Relaxed structures: Sb

In pure Sb, one Sb atom in 54 was replaced by Nb or Ta. All runs used one cell of 54 atoms, in which the atoms and the lattice relaxed.

Nb substituting for Sb in Sb (R-3m), 1 in 54, relaxed in r2SCAN:
{"group": "R3m", "cell": {"a": 13.013, "c": 34.209}, "sites": [["Nb", "3a", 0, 0, 0.8905], ["Sb", "3a", 0, 0, 0.0802], ["Sb", "3a", 0, 0, 0.257], ["Sb", "3a", 0, 0, 0.412], ["Sb", "3a", 0, 0, 0.5905], ["Sb", "3a", 0, 0, 0.7437], ["Sb", "9b", 0.0981, 0.5491, 0.5298], ["Sb", "9b", 0.1093, 0.5547, 0.3669], ["Sb", "9b", 0.1106, 0.2211, 0.1891], ["Sb", "9b", 0.1108, 0.2216, 0.3677], ["Sb", "9b", 0.111, 0.222, 0.0331], ["Sb", "9b", 0.1111, 0.2221, 0.524], ["Sb", "9b", 0.1846, 0.0923, 0.9525], ["Sb", "9b", 0.2133, 0.1067, 0.8185], ["Sb", "9b", 0.2153, 0.1077, 0.143], ["Sb", "9b", 0.2209, 0.1105, 0.6349], ["Sb", "9b", 0.222, 0.111, 0.4791], ["Sb", "9b", 0.222, 0.444, 0.9676], ["Sb", "18c", 0.0002, 0.3351, 0.9233], ["Sb", "18c", 0.0008, 0.335, 0.7446]]}

Nb substituting for Sb in Sb (R-3m), 1 in 54, relaxed in PBEsol:
{"group": "R3m", "cell": {"a": 12.972, "c": 32.482}, "sites": [["Nb", "3a", 0, 0, 0.8881], ["Sb", "3a", 0, 0, 0.08], ["Sb", "3a", 0, 0, 0.2551], ["Sb", "3a", 0, 0, 0.4141], ["Sb", "3a", 0, 0, 0.5881], ["Sb", "3a", 0, 0, 0.7437], ["Sb", "9b", 0.0951, 0.5476, 0.5306], ["Sb", "9b", 0.106, 0.553, 0.365], ["Sb", "9b", 0.1081, 0.5541, 0.1917], ["Sb", "9b", 0.1101, 0.5551, 0.8586], ["Sb", "9b", 0.1108, 0.2216, 0.0303], ["Sb", "9b", 0.1108, 0.2217, 0.3667], ["Sb", "9b", 0.1811, 0.0905, 0.9533], ["Sb", "9b", 0.2097, 0.1048, 0.8156], ["Sb", "9b", 0.2139, 0.107, 0.1418], ["Sb", "9b", 0.219, 0.1095, 0.6372], ["Sb", "9b", 0.2208, 0.1104, 0.303], ["Sb", "9b", 0.2217, 0.1109, 0.4778], ["Sb", "18c", 0.0005, 0.3312, 0.0799], ["Sb", "18c", 0.003, 0.3337, 0.256]]}

Ta substituting for Sb in Sb (R-3m), 1 in 54, relaxed in r2SCAN:
{"group": "R3m", "cell": {"a": 13.018, "c": 34.217}, "sites": [["Sb", "3a", 0, 0, 0.2563], ["Sb", "3a", 0, 0, 0.4096], ["Sb", "3a", 0, 0, 0.5881], ["Sb", "3a", 0, 0, 0.743], ["Sb", "3a", 0, 0, 0.9193], ["Sb", "9b", 0.0923, 0.1847, 0.0469], ["Sb", "9b", 0.1073, 0.2146, 0.182], ["Sb", "9b", 0.1074, 0.2147, 0.8572], ["Sb", "9b", 0.1105, 0.5553, 0.3657], ["Sb", "9b", 0.1106, 0.2213, 0.3653], ["Sb", "9b", 0.111, 0.2219, 0.5209], ["Sb", "9b", 0.2172, 0.4343, 0.8039], ["Sb", "9b", 0.2207, 0.1104, 0.811], ["Sb", "9b", 0.2214, 0.4428, 0.9664], ["Sb", "9b", 0.2216, 0.1108, 0.6323], ["Sb", "9b", 0.2217, 0.1109, 0.4761], ["Sb", "9b", 0.2222, 0.1111, 0.9668], ["Sb", "18c", 0.0015, 0.3335, 0.41], ["Sb", "18c", 0.0016, 0.3341, 0.5887], ["Ta", "3a", 0, 0, 0.1078]]}

Ta substituting for Sb in Sb (R-3m), 1 in 54, relaxed in PBEsol:
{"group": "R3m", "cell": {"a": 12.973, "c": 32.492}, "sites": [["Sb", "3a", 0, 0, 0.2563], ["Sb", "3a", 0, 0, 0.4119], ["Sb", "3a", 0, 0, 0.5858], ["Sb", "3a", 0, 0, 0.745], ["Sb", "3a", 0, 0, 0.9199], ["Sb", "9b", 0.0907, 0.1814, 0.0462], ["Sb", "9b", 0.1052, 0.2104, 0.1846], ["Sb", "9b", 0.1067, 0.2134, 0.8583], ["Sb", "9b", 0.1097, 0.2193, 0.3629], ["Sb", "9b", 0.1105, 0.221, 0.6971], ["Sb", "9b", 0.1109, 0.2218, 0.5222], ["Sb", "9b", 0.215, 0.43, 0.8029], ["Sb", "9b", 0.2197, 0.4394, 0.9683], ["Sb", "9b", 0.2209, 0.4418, 0.1416], ["Sb", "9b", 0.2217, 0.1108, 0.6333], ["Sb", "9b", 0.2219, 0.4437, 0.4748], ["Sb", "9b", 0.222, 0.111, 0.9696], ["Sb", "18c", 0.0004, 0.3361, 0.0773], ["Sb", "18c", 0.0026, 0.3354, 0.5868], ["Ta", "3a", 0, 0, 0.1107]]}
